Relaxed structures: Zr2IrZn

Films of Zr2IrZn were cut with (001), (010) or (100) faces. Each has the bulk's composition, and bare surfaces. Indices refer to the conventional cell of the ordered crystal (P21/m). The in-plane lattice was held at the bulk's, and all atoms relaxed.

The (001) surface of Zr2IrZn (P21/m), 12.2 Å film, relaxed in r2SCAN (VASP):
16
Lattice="5.6168 0 0 0 4.34 0 0 0 24.1564" pbc="T T F"
Zr 1.186 1.085 6.62
Ir 4.209 1.085 7.296
Zn 2.608 3.255 7.531
Zr 5.393 3.255 8.404
Zr 3.009 1.085 9.524
Zn 0.225 1.085 10.225
Ir 4.205 3.255 10.838
Zr 1.515 3.255 11.618
Zr 4.168 1.085 12.538
Ir 1.479 1.085 13.318
Zn 5.458 3.255 13.932
Zr 2.674 3.255 14.633
Zr 0.29 1.085 15.753
Zn 3.075 1.085 16.626
Ir 1.475 3.255 16.861
Zr 4.498 3.255 17.537

The (001) surface of Zr2IrZn (P21/m), 12.2 Å film, relaxed in PBEsol (VASP):
16
Lattice="5.567 0 0 0 4.3165 0 0 0 24.1564" pbc="T T F"
Zr 1.208 1.079 6.703
Ir 4.195 1.079 7.342
Zn 2.634 3.237 7.589
Zr 5.385 3.237 8.454
Zr 2.985 1.079 9.56
Zn 0.228 1.079 10.252
Ir 4.181 3.237 10.861
Zr 1.507 3.237 11.606
Zr 4.126 1.079 12.55
Ir 1.452 1.079 13.295
Zn 5.405 3.237 13.905
Zr 2.648 3.237 14.596
Zr 0.248 1.079 15.702
Zn 2.999 1.079 16.567
Ir 1.438 3.237 16.815
Zr 4.425 3.237 17.453

The (100) surface of Zr2IrZn (P21/m), 10.1 Å film, relaxed in r2SCAN (VASP):
16
Lattice="4.34 0 0 0 6.7393 0 0 0 21.9648" pbc="T T F"
Zn 3.255 0.58 6.435
Zr 3.255 4.474 7.109
Zr 1.085 2.032 7.545
Ir 1.085 6.067 7.694
Ir 3.255 2.699 9.167
Zr 3.255 0.011 9.279
Zr 1.085 4.294 9.829
Zn 1.085 1.507 10.404
Zn 3.255 5.012 11.561
Zr 3.255 2.226 12.135
Zr 1.085 6.508 12.686
Ir 1.085 3.82 12.797
Ir 3.255 0.453 14.271
Zr 3.255 4.487 14.42
Zr 1.085 2.045 14.856
Zn 1.085 5.94 15.53

The (100) surface of Zr2IrZn (P21/m), 10.1 Å film, relaxed in PBEsol (VASP):
16
Lattice="4.3165 0 0 0 6.6695 0 0 0 21.9648" pbc="T T F"
Zn 3.237 0.604 6.469
Zr 3.237 4.44 7.144
Zr 1.079 2.043 7.586
Ir 1.079 6.028 7.711
Ir 3.237 2.694 9.196
Zr 3.237 0.021 9.3
Zr 1.079 4.286 9.837
Zn 1.079 1.507 10.412
Zn 3.237 4.945 11.553
Zr 3.237 2.166 12.128
Zr 1.079 6.431 12.665
Ir 1.079 3.758 12.768
Ir 3.237 0.424 14.254
Zr 3.237 4.409 14.379
Zr 1.079 2.012 14.82
Zn 1.079 5.848 15.495
